Monoclinic CuAg2NbS3Te from first principles

CuAg2NbS3Te was derived from Cu3NbS3Te (R3m) by replacing 66.7% of the Cu by Ag in an ordered pattern, then rearranging the Cu and Ag atoms into a pattern of space group Cc.

HSE06: hybrid DFT (VASP), gave the structure
G0W0@r2SCAN: many-body GW (VASP), at the HSE06 geometry

Computing times, on virtual CPUs of a shared AMD EPYC server
Method | k-points | One run
HSE06 (VASP) | 2×2×2 | 10 min on 16 CPUs
r2SCAN (VASP) | 4×4×4 | 4.1 min on 16 CPUs
ωB97X (VASP) | 2×2×2 | 6.3 min on 16 CPUs
G0W0@r2SCAN (VASP) | 2×2×2 | 26 min on 16 CPUs
One run is the wall time to compute the 16-atom cell from scratch, at fixed geometry with those k-points, plus any analysis of its bands, orbitals and charges, which differs between methods. Semilocal runs correct the energies, forces and stresses of HSE06 (VASP) for a coarse k-mesh, and a single run's time leaves them out.

The G0W0@r2SCAN gap is rough, as its basis and k-mesh aren't fully converged. Spin-orbit coupling is left out of the properties listed below, though the crystal holds Te. The formation energy's elemental references include the S8 molecule. The HSE06 k-mesh is coarse, which can put its gap about 0.05 eV off.

Method | Band gap (eV) | Formation energy (eV/atom) | Volume per atom (Å³)
HSE06 | 2.21 | −0.580 | 26.93
G0W0@r2SCAN | 2.45 | n/a | n/a

In HSE06 the gap is indirect; the valence edge is mainly Te p and S p. ωB97X typically makes a semiconductor's gap 4.2 eV too wide. The hybrid ωB97X in the program VASP disagrees on the band gap, giving 6.48 eV. PBEsol in the program VASP disagrees on the band gap, giving 1.27 eV.

At 0 K, the machine-learned potential PET-MAD-S 1.6 finds no imaginary vibration at the zone centre. In HSE06 another ordering, of space group Cm, lies 11 meV/atom lower.

{"space_group": "Cc (No. 9)", "abc_angstrom": [14.247, 8.651, 8.119], "angles": [90, 120.55, 90], "sites": [["S", "4a", 0.2671, 0.5173, 0.1828], ["S", "4a", 0.2747, 0.0458, 0.6873], ["S", "4a", 0.065, 0.2674, 0.2576], ["Cu", "4a", 0.1676, 0.4962, 0.3404], ["Ag", "4a", 0.1564, 0.0003, 0.8292], ["Ag", "4a", 0.4143, 0.7363, 0.3392], ["Nb", "4a", 0.1644, 0.7397, 0.0862], ["Te", "4a", 0.0334, 0.7336, 0.2345]]}